Relaxed structures: HfSnO4

The Sn and Hf atoms of HfSnO4 were arranged in different patterns on the sites that they share. All patterns used one cell of 12 atoms with 4 of these sites, and the atoms and the lattice relaxed.

HfSnO4 (P21/m), P21/m order with 40% unlike pairs, relaxed in LDA (VASP):
{"group": "P2_1/m", "cell": {"a": 5.842, "b": 3.422, "c": 7.127, "beta": 110.45}, "sites": [["Hf", "2e", 0.222, 0.25, 0.959], ["O", "2e", 0.0859, 0.25, 0.6508], ["O", "2e", 0.1556, 0.75, 0.0802], ["O", "2e", 0.3376, 0.25, 0.4105], ["O", "2e", 0.4102, 0.75, 0.8506], ["Sn", "2e", 0.2743, 0.75, 0.5425]]}

HfSnO4 (Pm), relaxed in LDA (VASP):
{"group": "Pm", "cell": {"a": 3.566, "b": 3.511, "c": 5.228, "beta": 92.14}, "sites": [["Hf", "1a", 0.739, 0, 0.7487], ["O", "1a", 0.23, 0, 0.5622], ["O", "1a", 0.2791, 0, 0.0583], ["O", "1b", 0.7239, 0.5, 0.4433], ["O", "1b", 0.7867, 0.5, 0.9344], ["Sn", "1b", 0.213, 0.5, 0.2536]]}

HfSnO4 (P21/m), P21/m order with 60% unlike pairs, relaxed in LDA (VASP):
{"group": "P2_1/m", "cell": {"a": 5.935, "b": 3.409, "c": 7.113, "beta": 110.51}, "sites": [["Hf", "2e", 0.0274, 0.75, 0.2926], ["O", "2e", 0.0914, 0.25, 0.1718], ["O", "2e", 0.1644, 0.75, 0.6], ["O", "2e", 0.3341, 0.25, 0.9011], ["O", "2e", 0.404, 0.75, 0.3289], ["Sn", "2e", 0.4795, 0.25, 0.2077]]}
